Relaxed structures: LaYAl2O6

In LaYAl2O6, every Al atom was replaced by Sc, Ti or Ga. Each began in the structure of LaYAl2O6, and the atoms and the lattice relaxed within its symmetry.

LaYSc2O6 (Fm-3m), held on the lattice of LaYAl2O6, relaxed in PBEsol (VASP):
{"group": "Fm-3m", "cell": {"a": 7.453}, "sites": [["La", "4b", 0, 0, 0.5], ["O", "24d", 0, 0.25, 0.25], ["Sc", "8c", 0.25, 0.25, 0.25], ["Y", "4a", 0, 0, 0]]}
